Crystal record: Co2PtPd (P4/mmm)

This crystal was derived from Fe2PtPd (P4/mmm; itself made from FePt by substitution) by replacing Fe by Co.

Method
We optimised the atoms and lattice with plane-wave PBE in VASP, keeping the symmetry. We then ran SCAN (VASP) on the result.

Computing times, on virtual CPUs of a shared server
Method | k-points | One run
PBE (VASP) | 13×13×5 | 2.8 min on 1 CPU
SCAN (VASP) | 13×13×5 | 14 min on 2 CPUs
One run is the wall time to compute the 4-atom cell from scratch, at fixed geometry with those k-points, plus any analysis of its bands, orbitals and charges, which differs between methods.

The plasma energy is the unscreened one, from the bands' slopes on the Fermi surface, which was sampled on a fine grid of its own, and not on the k-mesh. It is not the plasmon's energy, which is shifted by transitions between bands. Among metals that have been measured, Drude fits to optical data mostly come within 10% of such values for simple and noble metals. They are up to about 40% lower for transition metals and their compounds, and lower still for strongly correlated ones. The mean over directions is a root mean square. Spin-orbit coupling can matter with Pt: in tests on metals with 5d elements, it lowered the plasma energy by 5% typically and 17% at most. The product ρλ of resistivity and mean free path follows from the Fermi surface alone, which was sampled on a fine grid of its own, and not on the k-mesh. It assumes one mean free path λ for all electrons, and gives neither ρ nor λ by itself. The smaller it is, the less resistivity a thin film's or wire's surfaces add. As a guide to real films it is rough: among metals that have been measured, fits to resistivity against thickness match it for some, and are larger for most, at times tenfold. Both spins are given the same λ, though in a ferromagnet they differ. The mean over directions is a harmonic one. Spin-orbit coupling can matter with Pt: in tests on W and Pt, it raised ρλ by 10 to 25%. Bulk Co2PtPd was computed with parallel spins. At its relaxed geometry under PBE, the lower of two antiparallel starts ends about 50 meV per magnetic atom higher, and no other order was tried.

Structure
The crystal is tetragonal (P4/mmm). Its primitive cell in JSON:
{"lattice_angstrom": [[2.6809, 0.0, 0.0], [0.0, 2.6809, 0.0], [0.0, 0.0, 7.4625]], "species": ["Co", "Co", "Pd", "Pt"], "fractional": [[0.0, 0.0, 0.7496], [0.0, 0.0, 0.2504], [0.5, 0.5, 0.0], [0.5, 0.5, 0.5]]}

Properties
Property | PBE | SCAN
Spin moment per atom (μB) | 1.14 | 1.19
Volume per atom (Å³) | 13.41 | n/a
Drude plasma energy (mean over directions), in eV | 6.48 | n/a
Resistivity times mean free path, ρλ (mean over directions), in 10⁻¹⁶ Ω m² | 6.69 | n/a

It has no band gap in PBE, and the states at the Fermi level are mainly Co d.